Relaxed structures: ThGa2

The amount of In in strained ThGa2 was varied, by putting it in place of one Ga atom in cells of 30, 12 and 6 atoms. In each cell the atoms and the lattice normal to the strained plane relaxed.

ThGa2 (I41/amd), under +1.6% of biaxial strain in the (001) plane, relaxed in LDA (VASP):
{"group": "I4_1/amd", "origin": 2, "cell": {"a": 4.278, "c": 14.264}, "sites": [["Ga", "8e", 0, 0.25, 0.291], ["Th", "4a", 0, 0.25, 0.875]]}

In substituting for Ga in ThGa2 (I41/amd), under +1.6% of biaxial strain in the (001) plane, 5% In, relaxed in PBEsol (our DFT code):
30
Lattice="-8.5567 4.2784 0 -4.2784 -8.5567 0 -6.4176 -2.1392 7.2665" pbc="T T T"
Th -6.416 -6.398 0.042
Th -2.141 -2.159 0.042
Th -6.418 2.139 0.008
Ga -12.853 -4.282 1.236
Ga -8.572 -4.295 1.206
Ga -4.278 -4.278 1.208
Ga -8.541 0.017 1.206
Ga -4.261 0.003 1.236
Ga -8.557 -2.139 2.318
Ga -8.56 -6.413 2.428
Ga -12.81 -2.138 2.413
Ga -4.304 -2.14 2.413
Ga -8.554 2.135 2.428
Th -14.974 -4.278 3.638
Th -10.726 -4.299 3.625
Th -6.392 -4.298 3.611
Th -10.721 0.019 3.611
Th -6.387 0.02 3.625
Ga -12.858 -2.136 4.838
Ga -12.813 2.136 4.838
Ga -12.834 -6.44 4.854
Ga -8.558 -6.395 4.854
In -8.557 -2.139 4.851
Ga -14.968 -6.425 6.046
Ga -10.696 -6.418 6.048
Ga -14.981 -2.132 6.046
Ga -10.781 -2.135 6.093
Ga -6.332 -2.144 6.093
Th -17.109 -4.272 7.253
Th -12.84 -4.285 7.253

In substituting for Ga in ThGa2 (I41/amd), under +1.6% of biaxial strain in the (001) plane, 12.5% In, relaxed in PBEsol (our DFT code):
12
Lattice="4.2784 4.2784 0 4.2784 -4.2784 0 2.1392 -2.1392 -7.3527" pbc="T T T"
Th 4.283 -4.261 -7.315
Th 4.273 -0.018 -7.315
Ga 6.427 -2.156 -6.12
Ga 2.13 -2.122 -6.12
Ga 6.418 0 -4.99
Ga 6.418 -4.278 -4.899
Th 4.278 -2.139 -3.715
Th 8.557 -2.139 -3.714
Ga 2.139 0 -2.469
In 6.418 0 -2.439
Ga 4.36 -4.278 -1.187
Ga 4.197 0 -1.187

In substituting for Ga in ThGa2 (I41/amd), under +1.6% of biaxial strain in the (001) plane, 25% In, relaxed in PBEsol (our DFT code):
6
Lattice="4.2784 0 0 0 4.2784 0 2.1392 2.1392 7.5192" pbc="T T T"
Th 2.139 2.139 0.069
Ga 4.278 4.278 1.262
Ga 4.278 2.139 2.435
Th 2.139 4.278 3.663
In 4.278 2.139 5
Ga 2.139 2.139 6.369

In substituting for Ga in ThGa2 (I41/amd), under +1.6% of biaxial strain in the (001) plane, 25% In, relaxed in LDA (VASP):
6
Lattice="4.2784 0 0 0 4.2784 0 2.1392 2.1392 7.4166" pbc="T T T"
Th 2.139 2.139 0.066
Ga 4.278 4.278 1.25
Ga 4.278 2.139 2.393
Th 2.139 4.278 3.623
In 4.278 2.139 4.934
Ga 2.139 2.139 6.276

In substituting for Ga in ThGa2 (I41/amd), under +1.6% of biaxial strain in the (001) plane, 25% In, relaxed in r2SCAN (our DFT code):
6
Lattice="4.2784 0 0 0 4.2784 0 2.1392 2.1392 7.6147" pbc="T T T"
Th 2.139 2.139 0.072
Ga 4.278 4.278 1.271
Ga 4.278 2.139 2.473
Th 2.139 4.278 3.699
In 4.278 2.139 5.066
Ga 2.139 2.139 6.456
